Relaxed structures: Ca2Pd3Sb

In Ca2Pd3Sb, one Sb atom in 6 was replaced by In or Sn. All runs used one cell of 36 atoms, in which the atoms and the lattice relaxed.

Ca2Pd3Sb (P63/mmc), relaxed in PBEsol:
{"group": "P6_3/mmc", "cell": {"a": 5.594, "c": 8.659}, "sites": [["Ca", "4f", "1/3", "2/3", 0.5636], ["Pd", "6h", 0.1712, 0.3424, 0.25], ["Sb", "2a", 0, 0, 0]]}

In substituting for Sb in Ca2Pd3Sb (P63/mmc), 1 in 6, relaxed in r2SCAN:
{"group": "R-3", "cell": {"a": 9.777, "c": 26.245}, "sites": [["Ca", "18f", 0.0004, 0.6647, 0.0213], ["Ca", "18f", 0.0006, 0.6678, 0.1458], ["In", "3a", 0, 0, 0], ["Pd", "18f", 0.0006, 0.1728, 0.7495], ["Pd", "18f", 0.0007, 0.1707, 0.0824], ["Pd", "18f", 0.0015, 0.8298, 0.5833], ["Sb", "3b", 0, 0, 0.5], ["Sb", "6c", 0, 0, 0.1676], ["Sb", "6c", 0, 0, 0.333]]}

In substituting for Sb in Ca2Pd3Sb (P63/mmc), 1 in 6, relaxed in PBEsol:
{"group": "R-3", "cell": {"a": 9.697, "c": 25.983}, "sites": [["Ca", "18f", 0.0004, 0.6653, 0.0215], ["Ca", "18f", 0.0005, 0.6662, 0.8122], ["In", "3a", 0, 0, 0], ["Pd", "18f", 0.0003, 0.1723, 0.7496], ["Pd", "18f", 0.0005, 0.1711, 0.083], ["Pd", "18f", 0.0009, 0.8294, 0.5834], ["Sb", "3b", 0, 0, 0.5], ["Sb", "6c", 0, 0, 0.1674], ["Sb", "6c", 0, 0, 0.333]]}

Sn substituting for Sb in Ca2Pd3Sb (P63/mmc), 1 in 6, relaxed in r2SCAN:
{"group": "R-3", "cell": {"a": 9.776, "c": 26.232}, "sites": [["Ca", "18f", 0.0002, 0.3327, 0.1457], ["Ca", "18f", 0.0004, 0.3353, 0.021], ["Pd", "18f", 0.0004, 0.8296, 0.082], ["Pd", "18f", 0.0005, 0.8285, 0.7499], ["Pd", "18f", 0.001, 0.1716, 0.5832], ["Sb", "3b", 0, 0, 0.5], ["Sb", "6c", 0, 0, 0.1666], ["Sb", "6c", 0, 0, 0.3332], ["Sn", "3a", 0, 0, 0]]}

Sn substituting for Sb in Ca2Pd3Sb (P63/mmc), 1 in 6, relaxed in PBEsol:
{"group": "R-3", "cell": {"a": 9.697, "c": 25.966}, "sites": [["Ca", "18f", 0.0003, 0.6675, 0.1454], ["Ca", "18f", 0.0004, 0.6655, 0.0213], ["Pd", "18f", 0.0003, 0.1711, 0.0824], ["Pd", "18f", 0.0003, 0.1718, 0.7498], ["Pd", "18f", 0.0006, 0.8292, 0.5833], ["Sb", "3b", 0, 0, 0.5], ["Sb", "6c", 0, 0, 0.1666], ["Sb", "6c", 0, 0, 0.3332], ["Sn", "3a", 0, 0, 0]]}
